Relaxed structures from a DFT study of 3C-SiC (F-43m) with Sb on 1.56% of the Si sites (7.6×10²⁰ cm⁻³); periodic array of neutral dopants, at the undoped r2SCAN lattice

They can include metastable forms, forms that only their symmetry keeps from distorting, and reference structures, such as a clean host or a free molecule. Many lattices were held, and may come from another functional.

A doped cell (64 C, 1 Sb and 63 Si atoms), relaxed in r2SCAN on the undoped crystal's lattice:
128
Lattice="0 8.7134 8.7134 8.7134 0 8.7134 8.7134 8.7134 0" pbc="T T T"
Sb 0 0 0
Si 4.357 4.357 -0.001
C 3.281 3.281 1.095
C 5.432 5.432 1.095
C 1.189 1.189 1.189
C 7.524 7.524 1.189
C 3.281 1.095 3.281
C 1.095 3.281 3.281
C 5.445 3.268 3.268
C 3.268 5.445 3.268
C 7.619 5.432 3.281
C 5.432 7.619 3.281
C 9.802 7.625 3.268
C 7.625 9.802 3.268
Si 4.357 -0.001 4.357
Si -0.001 4.357 4.357
Si 4.357 4.357 4.357
Si 8.715 4.357 4.357
Si 6.533 6.533 4.363
Si 4.357 8.715 4.357
Si 8.713 8.713 4.363
Si 10.894 10.894 4.363
C 5.432 1.095 5.432
C 3.268 3.268 5.445
C 7.619 3.281 5.432
C 1.095 5.432 5.432
C 5.445 5.445 5.445
C 9.801 5.446 5.446
C 3.281 7.619 5.432
C 7.624 7.624 5.446
C 11.981 7.625 5.446
C 5.446 9.801 5.446
C 9.803 9.803 5.446
C 7.625 11.981 5.446
Si 6.533 4.363 6.533
Si 4.363 6.533 6.533
Si 8.714 6.536 6.536
Si 6.536 8.714 6.536
Si 10.89 8.713 6.536
Si 8.713 10.89 6.536
Si 13.063 10.894 6.533
Si 10.894 13.063 6.533
C 7.524 1.189 7.524
C 1.189 7.524 7.524
C 5.432 3.281 7.619
C 9.802 3.268 7.625
C 3.281 5.432 7.619
C 7.624 5.446 7.624
C 11.981 5.446 7.625
C 5.446 7.624 7.624
C 9.802 7.625 7.625
C 14.159 7.625 7.625
C 3.268 9.802 7.625
C 7.625 9.802 7.625
C 11.98 9.803 7.624
C 5.446 11.981 7.625
C 9.803 11.98 7.624
C 7.625 14.159 7.625
Si 4.357 4.357 8.715
Si 8.713 4.363 8.713
Si 6.536 6.536 8.714
Si 10.89 6.536 8.713
Si 4.363 8.713 8.713
Si 8.713 8.713 8.713
Si 13.064 8.713 8.713
Si 6.536 10.89 8.713
Si 10.89 10.89 8.714
Si 15.208 10.932 8.718
Si 8.713 13.064 8.713
Si 10.932 15.208 8.718
C 7.625 3.268 9.802
C 5.446 5.446 9.801
C 9.803 5.446 9.803
C 3.268 7.625 9.802
C 7.625 7.625 9.802
C 11.98 7.624 9.803
C 5.446 9.803 9.803
C 9.802 9.802 9.802
C 14.159 9.802 9.802
C 7.624 11.98 9.803
C 11.981 11.981 9.801
C 9.802 14.159 9.802
Si 10.894 4.363 10.894
Si 8.713 6.536 10.89
Si 13.063 6.533 10.894
Si 6.536 8.713 10.89
Si 10.89 8.714 10.89
Si 15.208 8.718 10.932
Si 4.363 10.894 10.894
Si 8.714 10.89 10.89
Si 13.065 10.895 10.895
Si 17.422 10.932 10.932
Si 6.533 13.063 10.894
Si 10.895 13.065 10.895
Si 15.245 13.075 10.895
Si 8.718 15.208 10.932
Si 13.075 15.245 10.895
Si 10.932 17.422 10.932
C 7.625 5.446 11.981
C 5.446 7.625 11.981
C 9.803 7.624 11.98
C 7.624 9.803 11.98
C 11.981 9.801 11.981
C 9.801 11.981 11.981
C 14.159 11.981 11.981
C 11.981 14.159 11.981
Si 10.894 6.533 13.063
Si 8.713 8.713 13.064
Si 6.533 10.894 13.063
Si 10.895 10.895 13.065
Si 15.245 10.895 13.075
Si 13.07 13.07 13.07
Si 10.895 15.245 13.075
Si 15.245 15.245 13.065
C 7.625 7.625 14.159
C 9.802 9.802 14.159
C 11.981 11.981 14.159
C 14.159 14.159 14.159
Si 10.932 8.718 15.208
Si 8.718 10.932 15.208
Si 13.075 10.895 15.245
Si 10.895 13.075 15.245
Si 15.245 13.065 15.245
Si 13.065 15.245 15.245
Si 17.422 15.208 15.208
Si 15.208 17.422 15.208
Si 10.932 10.932 17.422
Si 15.208 15.208 17.422
